Computed properties of CsMoBr6 (R-3m)

CsMoBr6 was built from RbWBr6 (R-3m) by replacing W by Mo, then replacing Rb by Cs.

Method
Structure relaxed by r2SCAN in the program VASP. Relaxed separately: the hybrid HSE06 (VASP), PBEsol (VASP) and the machine-learned potential MACE-MPA-0.

Computing times, on virtual CPUs of a shared Intel Xeon server
Method | k-points | One run
r2SCAN (VASP) | 6×6×6 | not given
r2SCAN (GPAW) | 6×6×6 | 7.2 min on 8 CPUs
PBEsol (VASP) | 6×6×6 | not given
LAK (VASP) | 6×6×6 | not given
MS0 (VASP) | 6×6×6 | not given
HSE06 (VASP) | 3×3×3 | not given
HSEsol (VASP) | 3×3×3 | not given
MACE-MPA-0 | n/a | under 1 s on 1 CPU
PBEsol+DMFT (w2dynamics) | 6×6×6 | not given
One run is the wall time to compute the 8-atom cell from scratch, at fixed geometry with those k-points, plus any analysis of its bands, orbitals and charges, which differs between methods. Semilocal runs correct the energies, forces and stresses of HSE06 (VASP) for a coarse k-mesh, and a single run's time leaves them out. DMFT's k-points and times are for primitive cells, which can have fewer atoms, and one run covers its bands and all the iterations of its loop.

The formation energy's elemental references include the Br2 molecule. The HSE06 k-mesh is coarse, which can put its gap about 0.05 eV off. Bulk CsMoBr6 was computed with parallel spins. At its relaxed geometry under PBEsol, one antiparallel start ends about 55 meV per magnetic atom higher, and no other order was tried.

Structure
The crystal is trigonal (R-3m). Its primitive cell in extended XYZ format, in Å:
8
Lattice="5.1068 2.9484 3.0931 -5.1068 2.9484 3.0931 0 -5.8969 3.0931" pbc="T T T"
Br 1.771 -1.023 6.082
Br -1.771 1.023 3.198
Br 0 2.045 6.082
Br 0 -2.045 3.198
Br -1.771 -1.023 6.082
Br 1.771 1.023 3.198
Cs 0 0 0
Mo 0 0 4.64

Mo has 6 Br at 2.50 Å.

Properties
Property | Method and value
Band gap (eV) | r2SCAN gives 0.18, HSE06 gives 1.26, PBEsol gives 0.00
Formation energy (eV/atom) | r2SCAN gives −1.124, HSE06 gives −0.973, PBEsol gives −0.979, MACE-MPA-0 gives −1.019
Spin moment per atom (μB) | r2SCAN gives 0.12, HSE06 gives 0.12, PBEsol gives 0.12
Volume per atom (Å³) | r2SCAN gives 34.93, HSE06 gives 38.30, PBEsol gives 32.69, MACE-MPA-0 gives 38.15
Bulk modulus (GPa) | MACE-MPA-0 gives 8

The r2SCAN gap is so narrow that the bands may be crossed or inverted. Dynamical mean-field theory (PBEsol+DMFT in w2dynamics; U = 3.7 eV and J = 0.53 eV on Mo d; a static U of 3 eV on Br p) describes the paramagnet at 600 K. Such results depend on U and J, and some true Mott insulators stay metals. The paramagnet is a metal whose quasiparticles are damped, so its mass enhancement is rough. It has a mass enhancement of 1.7 and unscreened d moments of up to 1.0 μB.

Stability
At 0 K, MACE-MPA-0 finds a vibration that is very soft or unstable.